Relaxed structures: Nb3Sn

In Nb3Sn, one Nb atom in 24 was replaced by As, Sr or Y. All runs used one cell of 32 atoms, in which the atoms and the lattice relaxed.

As substituting for Nb in Nb3Sn (Pm-3n), 1 in 24, relaxed in r2SCAN:
{"group": "I-4m2", "cell": {"a": 10.637, "c": 10.555}, "sites": [["As", "2d", 0, 0.5, 0.75], ["Nb", "2a", 0, 0, 0], ["Nb", "2b", 0, 0, 0.5], ["Nb", "2c", 0, 0.5, 0.25], ["Nb", "4e", 0, 0, 0.252], ["Nb", "4f", 0, 0.5, 0.5033], ["Nb", "16j", 0.1251, 0.2514, 0.1242], ["Nb", "16j", 0.1267, 0.2487, 0.6247], ["Sn", "8i", 0, 0.2412, 0.878], ["Sn", "8i", 0, 0.2506, 0.3752]]}

As substituting for Nb in Nb3Sn (Pm-3n), 1 in 24, relaxed in PBEsol:
{"group": "I-4m2", "cell": {"a": 10.542, "c": 10.477}, "sites": [["As", "2d", 0, 0.5, 0.75], ["Nb", "2a", 0, 0, 0], ["Nb", "2b", 0, 0, 0.5], ["Nb", "2c", 0, 0.5, 0.25], ["Nb", "4e", 0, 0, 0.2516], ["Nb", "4f", 0, 0.5, 0.5028], ["Nb", "16j", 0.125, 0.2511, 0.1241], ["Nb", "16j", 0.1266, 0.249, 0.6249], ["Sn", "8i", 0, 0.2422, 0.8778], ["Sn", "8i", 0, 0.2506, 0.3752]]}

As substituting for Nb in Nb3Sn (Pm-3n), 1 in 24, relaxed in HSE06:
{"group": "I-4m2", "cell": {"a": 10.598, "c": 10.508}, "sites": [["As", "2d", 0, 0.5, 0.75], ["Nb", "2a", 0, 0, 0], ["Nb", "2b", 0, 0, 0.5], ["Nb", "2c", 0, 0.5, 0.25], ["Nb", "4e", 0, 0, 0.2519], ["Nb", "4f", 0, 0.5, 0.5032], ["Nb", "16j", 0.1253, 0.2516, 0.1243], ["Nb", "16j", 0.1269, 0.2487, 0.6242], ["Sn", "8i", 0, 0.2407, 0.8783], ["Sn", "8i", 0, 0.2504, 0.3751]]}

As substituting for Nb in Nb3Sn (Pm-3n), 1 in 24, relaxed in HSEsol:
{"group": "I-4m2", "cell": {"a": 10.519, "c": 10.439}, "sites": [["As", "2d", 0, 0.5, 0.75], ["Nb", "2a", 0, 0, 0], ["Nb", "2b", 0, 0, 0.5], ["Nb", "2c", 0, 0.5, 0.25], ["Nb", "4e", 0, 0, 0.2521], ["Nb", "4f", 0, 0.5, 0.5032], ["Nb", "16j", 0.1252, 0.2514, 0.1243], ["Nb", "16j", 0.1268, 0.2492, 0.6244], ["Sn", "8i", 0, 0.241, 0.8783], ["Sn", "8i", 0, 0.2504, 0.3752]]}

Sr substituting for Nb in Nb3Sn (Pm-3n), 1 in 24, relaxed in r2SCAN:
{"group": "I-4m2", "cell": {"a": 10.72, "c": 10.657}, "sites": [["Nb", "2a", 0, 0, 0], ["Nb", "2b", 0, 0, 0.5], ["Nb", "2c", 0, 0.5, 0.25], ["Nb", "4e", 0, 0, 0.2507], ["Nb", "4f", 0, 0.5, 0.0174], ["Nb", "16j", 0.1261, 0.2509, 0.1263], ["Nb", "16j", 0.1272, 0.2424, 0.6166], ["Sn", "8i", 0, 0.2413, 0.8771], ["Sn", "8i", 0, 0.248, 0.3714], ["Sr", "2d", 0, 0.5, 0.75]]}

Sr substituting for Nb in Nb3Sn (Pm-3n), 1 in 24, relaxed in PBEsol:
{"group": "I-4m2", "cell": {"a": 10.615, "c": 10.576}, "sites": [["Nb", "2a", 0, 0, 0], ["Nb", "2b", 0, 0, 0.5], ["Nb", "2c", 0, 0.5, 0.25], ["Nb", "4e", 0, 0, 0.2502], ["Nb", "4f", 0, 0.5, 0.0163], ["Nb", "16j", 0.1261, 0.2504, 0.1262], ["Nb", "16j", 0.1267, 0.2432, 0.6175], ["Sn", "8i", 0, 0.2421, 0.8774], ["Sn", "8i", 0, 0.2482, 0.3716], ["Sr", "2d", 0, 0.5, 0.75]]}

Sr substituting for Nb in Nb3Sn (Pm-3n), 1 in 24, relaxed in HSE06:
{"group": "I-4m2", "cell": {"a": 10.691, "c": 10.59}, "sites": [["Nb", "2a", 0, 0, 0], ["Nb", "2b", 0, 0, 0.5], ["Nb", "2c", 0, 0.5, 0.25], ["Nb", "4e", 0, 0, 0.2513], ["Nb", "4f", 0, 0.5, 0.0177], ["Nb", "16j", 0.1258, 0.2516, 0.1266], ["Nb", "16j", 0.1281, 0.2419, 0.6162], ["Sn", "8i", 0, 0.2404, 0.8767], ["Sn", "8i", 0, 0.2479, 0.3716], ["Sr", "2d", 0, 0.5, 0.75]]}

Sr substituting for Nb in Nb3Sn (Pm-3n), 1 in 24, relaxed in HSEsol:
{"group": "I-4m2", "cell": {"a": 10.618, "c": 10.508}, "sites": [["Nb", "2a", 0, 0, 0], ["Nb", "2b", 0, 0, 0.5], ["Nb", "2c", 0, 0.5, 0.25], ["Nb", "4e", 0, 0, 0.2511], ["Nb", "4f", 0, 0.5, 0.0172], ["Nb", "16j", 0.1261, 0.2513, 0.1265], ["Nb", "16j", 0.1283, 0.2423, 0.6165], ["Sn", "8i", 0, 0.2408, 0.8766], ["Sn", "8i", 0, 0.248, 0.3717], ["Sr", "2d", 0, 0.5, 0.75]]}

Y substituting for Nb in Nb3Sn (Pm-3n), 1 in 24, relaxed in r2SCAN:
{"group": "I-4m2", "cell": {"a": 10.67, "c": 10.676}, "sites": [["Nb", "2a", 0, 0, 0], ["Nb", "2b", 0, 0, 0.5], ["Nb", "2d", 0, 0.5, 0.75], ["Nb", "4e", 0, 0, 0.2492], ["Nb", "4f", 0, 0.5, 0.5161], ["Nb", "16j", 0.1251, 0.2456, 0.3801], ["Nb", "16j", 0.1261, 0.2501, 0.8736], ["Sn", "8i", 0, 0.2453, 0.1229], ["Sn", "8i", 0, 0.2475, 0.6275], ["Y", "2c", 0, 0.5, 0.25]]}

Y substituting for Nb in Nb3Sn (Pm-3n), 1 in 24, relaxed in PBEsol:
{"group": "I-4m2", "cell": {"a": 10.569, "c": 10.587}, "sites": [["Nb", "2a", 0, 0, 0], ["Nb", "2b", 0, 0, 0.5], ["Nb", "2d", 0, 0.5, 0.75], ["Nb", "4e", 0, 0, 0.2492], ["Nb", "4f", 0, 0.5, 0.5143], ["Nb", "16j", 0.125, 0.2461, 0.3797], ["Nb", "16j", 0.1257, 0.2498, 0.8743], ["Sn", "8i", 0, 0.2456, 0.1232], ["Sn", "8i", 0, 0.248, 0.6275], ["Y", "2c", 0, 0.5, 0.25]]}

Y substituting for Nb in Nb3Sn (Pm-3n), 1 in 24, relaxed in HSE06:
{"group": "I-4m2", "cell": {"a": 10.647, "c": 10.611}, "sites": [["Nb", "2a", 0, 0, 0], ["Nb", "2b", 0, 0, 0.5], ["Nb", "2c", 0, 0.5, 0.25], ["Nb", "4e", 0, 0, 0.2491], ["Nb", "4f", 0, 0.5, 0.0181], ["Nb", "16j", 0.1258, 0.2449, 0.6186], ["Nb", "16j", 0.1268, 0.2506, 0.1265], ["Sn", "8i", 0, 0.2448, 0.8767], ["Sn", "8i", 0, 0.247, 0.3721], ["Y", "2d", 0, 0.5, 0.75]]}

Y substituting for Nb in Nb3Sn (Pm-3n), 1 in 24, relaxed in HSEsol:
{"group": "I-4m2", "cell": {"a": 10.569, "c": 10.53}, "sites": [["Nb", "2a", 0, 0, 0], ["Nb", "2b", 0, 0, 0.5], ["Nb", "2c", 0, 0.5, 0.25], ["Nb", "4e", 0, 0, 0.249], ["Nb", "4f", 0, 0.5, 0.0177], ["Nb", "16j", 0.126, 0.2453, 0.6192], ["Nb", "16j", 0.1268, 0.2504, 0.1262], ["Sn", "8i", 0, 0.245, 0.8767], ["Sn", "8i", 0, 0.247, 0.3722], ["Y", "2d", 0, 0.5, 0.75]]}
